Relaxed structures: Au2InSn

The crystal structure of Au2InSn was changed from Pmmn to P21/m, R3m or R-3m. The composition was held, and the atoms and the lattice relaxed within each structure's symmetry.

Au2InSn (Pmmn), started as Pmmn, relaxed in r2SCAN (VASP):
{"group": "Pmmn", "origin": 2, "cell": {"a": 4.264, "b": 5.662, "c": 7.475}, "sites": [["Au", "4e", 0.25, 0.0017, 0.2507], ["In", "2b", 0.25, 0.75, 0.9217], ["Sn", "2a", 0.25, 0.25, 0.5837]]}

Au2InSn (Pmmn), started as Pmmn, relaxed in r2SCAN-L (VASP):
{"group": "Pmmn", "origin": 2, "cell": {"a": 4.283, "b": 5.745, "c": 7.536}, "sites": [["Au", "4e", 0.25, 0.0016, 0.25], ["In", "2b", 0.25, 0.75, 0.9218], ["Sn", "2a", 0.25, 0.25, 0.5824]]}

Au2InSn (Pmmn), started as Pmmn, relaxed in OFR2 (VASP):
{"group": "Pmmn", "origin": 2, "cell": {"a": 4.24, "b": 5.618, "c": 7.42}, "sites": [["Au", "4e", 0.25, 0.0016, 0.2505], ["In", "2b", 0.25, 0.75, 0.921], ["Sn", "2a", 0.25, 0.25, 0.5837]]}

Au2InSn (R3m), relaxed in PBEsol (VASP):
{"group": "R3m", "cell": {"a": 3.96, "c": 19.865}, "sites": [["Au", "3a", 0, 0, 0.0006], ["Au", "3a", 0, 0, 0.1651], ["In", "3a", 0, 0, 0.4145], ["Sn", "3a", 0, 0, 0.5847]]}

Au2InSn (R3m), relaxed in r2SCAN (VASP):
{"group": "R3m", "cell": {"a": 4.008, "c": 19.917}, "sites": [["Au", "3a", 0, 0, 0.0005], ["Au", "3a", 0, 0, 0.1652], ["In", "3a", 0, 0, 0.4144], ["Sn", "3a", 0, 0, 0.5848]]}

Au2InSn (R-3m), unstable to distortion according to a learned potential, relaxed in OFR2 (VASP) (doubtful: it relaxed to a cell whose proportions differ from the given one's by over 8%):
{"group": "R-3m", "cell": {"a": 4.073, "c": 18.76}, "sites": [["Au", "6c", 0, 0, 0.25], ["In", "3a", 0, 0, 0], ["Sn", "3b", 0, 0, 0.5]]}
